Relaxed structures: FeIr3Ga2

Biaxial strain was applied to FeIr3Ga2 in the (110) plane. Positive strain is tensile. The atoms and the rest of the lattice relaxed, so that the only stress is the imposed one.

FeIr3Ga2 (P4/mmm), -1% biaxial strain in the (110) plane, spin-polarized, relaxed in PBEsol (VASP):
{"group": "Cmmm", "cell": {"a": 4.194, "b": 4.276, "c": 8.952}, "sites": [["Fe", "2a", 0, 0, 0], ["Ga", "4k", 0, 0, 0.3295], ["Ir", "2c", 0, 0.5, 0.5], ["Ir", "4l", 0, 0.5, 0.1668]]}

FeIr3Ga2 (P4/mmm), +1% biaxial strain in the (110) plane, spin-polarized, relaxed in PBEsol (VASP):
{"group": "Cmmm", "cell": {"a": 4.197, "b": 4.279, "c": 9.133}, "sites": [["Fe", "2a", 0, 0, 0], ["Ga", "4k", 0, 0, 0.3298], ["Ir", "2c", 0, 0.5, 0.5], ["Ir", "4l", 0, 0.5, 0.1677]]}

FeIr3Ga2 (P4/mmm), +2% biaxial strain in the (110) plane, spin-polarized, relaxed in PBEsol (VASP):
{"group": "Cmmm", "cell": {"a": 4.157, "b": 4.321, "c": 9.223}, "sites": [["Fe", "2a", 0, 0, 0], ["Ga", "4k", 0, 0, 0.3301], ["Ir", "2c", 0, 0.5, 0.5], ["Ir", "4l", 0, 0.5, 0.1681]]}

FeIr3Ga2 (P4/mmm), +2% biaxial strain in the (110) plane, other dimensions held, spin-polarized, relaxed in PBEsol (VASP):
{"group": "Cmmm", "cell": {"a": 4.236, "b": 4.321, "c": 9.223}, "sites": [["Fe", "2a", 0, 0, 0], ["Ga", "4k", 0, 0, 0.3298], ["Ir", "2c", 0, 0.5, 0.5], ["Ir", "4l", 0, 0.5, 0.1677]]}
